Crystal record: AuIn2Sb2 (P2/c)

The starting structure is that of AuSn4 (Aea2), with Sn replaced by equal parts of In and Sb in one ordered arrangement.

Structure relaxed by PBEsol in the program VASP. Relaxed separately: the machine-learned potential PET-OMAD-S.

Computing times, on virtual CPUs of a shared server
Method | k-points | One run
PBEsol (VASP) | 5×5×5 | 4.1 min on 1 CPU
r2SCAN (VASP) | 5×5×5 | 6.4 min on 2 CPUs
PET-OMAD-S | n/a | under 1 s on 1 CPU
One run is the wall time to compute the 10-atom cell from scratch, at fixed geometry with those k-points, plus any analysis of its bands, orbitals and charges, which differs between methods.

The density of states is a broadened average over interpolated bands, and can be 20% or more from the value at the Fermi level itself.

{"space_group": "P2/c (No. 13)", "abc_angstrom": [6.556, 6.522, 6.499], "angles": [90, 118.57, 90], "sites": [["In", "4g", 0.2603, 0.4247, 0.2079], ["Sb", "4g", 0.2692, 0.0916, 0.5313], ["Au", "2e", 0, 0.2446, 0.75]]}

Method | Formation energy (eV/atom) | Volume per atom (Å³) | Density of states at E_F (states/eV per atom) | Highest phonon at Γ (cm⁻¹)
PBEsol | −0.058 | 24.41 | 0.38 | 148
PET-OMAD-S | −0.052 | 24.58 | n/a | 144

It has no band gap in PBEsol.

At 0 K, PBEsol finds no imaginary vibration at the zone centre, though PET-OMAD-S finds almost no stiffness against one strain.